Computed properties of Sn2GeSe6 (P-31m)

The starting structure is that of SnSe2 (P-3m1), with 1/3 of the Sn replaced by Ge in one ordered arrangement.

Our DFT code relaxed the cell in PBE+D3(BJ), with our DFT code's soft PAW datasets, plane waves to 420 eV, Gaussian smearing of 0.02 eV. That geometry also served for the hybrid HSE06@PBE (GPAW) and LAK (VASP). A copy was also relaxed with the machine-learned potential SevenNet-0+D3(BJ).

Computing times, on virtual CPUs of a shared Intel Xeon (Granite Rapids) server
Method | k-points | One run
PBE+D3(BJ) (our DFT code) | 5×5×5 | 72 s on 1 CPU
LAK (VASP) | 5×5×5 | not given
HSE06@PBE (GPAW) | 3×3×3 | not given
SevenNet-0+D3(BJ) | n/a | under 1 s on 1 CPU
One run is the wall time to compute the 9-atom cell from scratch, at fixed geometry with those k-points, plus any analysis of its bands, orbitals and charges, which differs between methods.

Property | Method and value
Band gap (eV) | PBE+D3(BJ) gives 0.18, HSE06@PBE gives 0.74, LAK gives 0.70
Formation energy (eV/atom) | PBE+D3(BJ) gives −0.286, SevenNet-0+D3(BJ) gives −0.364
Volume per atom (Å³) | PBE+D3(BJ) gives 24.65, SevenNet-0+D3(BJ) gives 25.32
Bulk modulus (GPa) | PBE+D3(BJ) gives 35, SevenNet-0+D3(BJ) gives 22
Shear modulus (GPa) | PBE+D3(BJ) gives 20, SevenNet-0+D3(BJ) gives 11
Highest TO phonon at Γ (cm⁻¹) | PBE+D3(BJ) gives 256, SevenNet-0+D3(BJ) gives 207

At 0 K, PBE+D3(BJ) finds no imaginary vibration at the zone centre.

data_Sn2GeSe6
_symmetry_space_group_name_H-M 'P-31m'
_symmetry_Int_Tables_number 162
_cell_length_a 6.517
_cell_length_b 6.517
_cell_length_c 6.03
_cell_angle_alpha 90
_cell_angle_beta 90
_cell_angle_gamma 120
loop_
_atom_site_label
_atom_site_fract_x
_atom_site_fract_y
_atom_site_fract_z
Ge1 0 0 0
Se1 0 0.3183 0.2593
Sn1 0.3333 0.6667 0

Sn has 6 Se at 2.72 Å; Ge has 6 Se at 2.60 Å.